Tetragonal Ga2TaNbO8 from first principles

This crystal was built from B2TaNbO8 (I-4m2; itself made from BTaO4 by substitution) by replacing B by Ga.

Structure relaxed by LDA in the program VASP. Relaxed separately: the machine-learned potential MACE-MPA-0.

Computing times, on virtual CPUs of a shared server
Method | k-points | One run
LDA (VASP) | 8×8×8 | 3.1 min on 2 CPUs
MACE-MPA-0 | n/a | under 1 s on 1 CPU
One run is the wall time to compute the 12-atom cell from scratch, at fixed geometry with those k-points, plus any analysis of its bands, orbitals and charges, which differs between methods.

In LDA, the conduction edge lies off the points of symmetry and was only roughly located, which at times puts the electron mass 10% or more off. In LDA, the valence edge lies off the points of symmetry and was only roughly located, which at times puts the hole mass 10% or more off.

The crystal is tetragonal (I-4m2). Its primitive cell in fractional coordinates:
a, b, c = 5.524, 5.524, 5.524 Å; α, β, γ = 109.32°, 109.32°, 109.78°
Ga 0 0 0
Ga 0.75 0.25 0.5
O 0.6013 0.7897 0.8116
O 0.5405 0.2291 0.6886
O 0.2103 0.0219 0.8116
O 0.1481 0.4595 0.6886
O 0.7709 0.4595 0.3114
O 0.2103 0.3987 0.1884
O 0.9781 0.7897 0.1884
O 0.5405 0.8519 0.3114
Nb 0.25 0.75 0.5
Ta 0.5 0.5 0

Ta has 8 O at 2.01 to 2.20 Å; Nb has 8 O at 2.01 to 2.20 Å; Ga has 4 O at 1.80 Å.

Property | Method and value
Band gap (eV) | LDA gives 3.28
Formation energy (eV/atom) | LDA gives −2.692, MACE-MPA-0 gives −2.413
Volume per atom (Å³) | LDA gives 10.81, MACE-MPA-0 gives 11.39
Bulk modulus (GPa) | MACE-MPA-0 gives 217
Harmonic-mean electron mass (m_e) | LDA gives 1.351
Harmonic-mean hole mass (m_e) | LDA gives 0.94

In LDA the gap is direct; the valence edge is mainly O p; the conduction edge is mainly Nb d and Ta d.

At 0 K, MACE-MPA-0 finds no imaginary vibration at the zone centre.